Computed properties of Ti3Co4Zn (R-3m)

The starting structure is a calculated one from the Alexandria database (agm005917167).

r2SCAN: meta-GGA DFT (our DFT code), gave the structure
PBEsol: plane-wave DFT (our DFT code), relaxed for itself
MACE-MPA-0: machine-learned potential, relaxed for itself

Computing times, on virtual CPUs of a shared AMD EPYC server
Method | k-points | One run
r2SCAN (our DFT code) | 11×11×11 | 1.7 min on 2 CPUs
PBEsol (our DFT code) | 11×11×11 | 2.8 min on 1 CPU
r2SCAN+rVV10 (our DFT code) | 11×11×11 | 54 s on 2 CPUs
MACE-MPA-0 | n/a | under 1 s on 1 CPU
PBEsol+DMFT (w2dynamics) | 10×10×10 | not given
One run is the wall time to compute the 8-atom cell from scratch, at fixed geometry with those k-points, plus any analysis of its bands, orbitals and charges, which differs between methods. DMFT's k-points and times are for primitive cells, which can have fewer atoms, and one run covers its bands and all the iterations of its loop.

r2SCAN tends to overstate a metal's moments. The density of states is a broadened average over interpolated bands, and can be 20% or more from the value at the Fermi level itself. The spins were started parallel, and another order may lie lower.

The crystal is trigonal (R-3m). Its primitive cell in extended XYZ format, in Å:
8
Lattice="-2.0753 3.5945 0 2.0753 3.5945 0 -2.0753 -1.1982 -6.801" pbc="T T T"
Ti 0 0 0
Ti 0 2.396 -1.811
Ti -2.075 3.594 -4.99
Co 0 2.396 -4.322
Co -2.075 3.594 -2.479
Co -2.075 1.198 -6.003
Co 0 4.793 -0.798
Zn -2.075 1.198 -3.4

At 0 K, r2SCAN finds no imaginary vibration at the zone centre.

Formation energy (eV/atom): r2SCAN gives −0.384, PBEsol gives −0.416, MACE-MPA-0 gives −0.398
Spin moment per atom (μB): r2SCAN gives 0.25, PBEsol gives 0.22
Volume per atom (Å³): r2SCAN gives 12.68, PBEsol gives 12.25, MACE-MPA-0 gives 12.76
Bulk modulus (GPa): PBEsol gives 188, MACE-MPA-0 gives 175
Density of states at E_F (states/eV per atom): r2SCAN gives 0.34, PBEsol gives 0.66
Shear modulus (GPa): PBEsol gives 72, MACE-MPA-0 gives 64

It has no band gap in r2SCAN, and the states at the Fermi level are mainly Ti d and Co d. LDA in the program VASP disagrees on the density of states at E_F, giving 0.96 states/eV per atom. The hybrid HSE06 in our DFT code has no result, as its electronic state failed the program's own checks. Dynamical mean-field theory (PBEsol+DMFT in w2dynamics; U = 7.3 eV and J = 0.88 eV on Co d; U = 3.7 eV and J = 0.57 eV on Ti d) describes the paramagnet at 600 K. Such results depend on U and J. The paramagnet is a Fermi liquid. It has a mass enhancement of 1.6 and no large unscreened d moment.